Relaxed structures: Sn3Se5S

Biaxial strain was applied to a sheet of Sn3Se5S in its plane. Positive strain is tensile. Only the atoms relaxed in the strained cells.

A sheet of Sn3Se5S, relaxed in PBE (GPAW):
9
Lattice="6.6401 0 0 -3.32 5.7505 0 0 0 16.1991" pbc="T T F"
Se 1.115 1.917 6.498
Se -2.218 3.841 6.498
Se 1.102 5.743 6.498
Sn -0.012 0.022 8.099
Sn 3.345 1.917 8.099
Sn -0.012 3.812 8.099
S -1.107 1.917 9.54
Se 2.213 0 9.701
Se 2.213 3.834 9.701

A sheet of Sn3Se5S, -1% biaxial strain in its plane, relaxed in PBE (GPAW):
9
Lattice="6.5736 0 0 -3.2868 5.6929 0 0 0 16.1991" pbc="T T F"
Se 1.104 1.898 6.485
Se -2.196 3.803 6.485
Se 1.091 5.685 6.485
Sn -0.012 0.02 8.099
Sn 3.31 1.898 8.099
Sn -0.012 3.775 8.099
S -1.096 1.898 9.552
Se 2.191 0 9.714
Se 2.191 3.795 9.714

A sheet of Sn3Se5S, +1% biaxial strain in its plane, relaxed in PBE (GPAW):
9
Lattice="6.7064 0 0 -3.3532 5.808 0 0 0 16.1991" pbc="T T F"
Se 1.126 1.936 6.51
Se -2.24 3.879 6.51
Se 1.113 5.8 6.51
Sn -0.013 0.023 8.099
Sn 3.38 1.936 8.099
Sn -0.013 3.849 8.099
S -1.118 1.936 9.527
Se 2.235 0 9.689
Se 2.235 3.872 9.689

A sheet of Sn3Se5S, +2% biaxial strain in its plane, relaxed in PBE (GPAW):
9
Lattice="6.7728 0 0 -3.3864 5.8655 0 0 0 16.1991" pbc="T T F"
Se 1.137 1.955 6.523
Se -2.262 3.918 6.523
Se 1.125 5.858 6.523
Sn -0.014 0.024 8.099
Sn 3.415 1.955 8.099
Sn -0.014 3.886 8.099
S -1.129 1.955 9.515
Se 2.258 0 9.676
Se 2.258 3.91 9.676
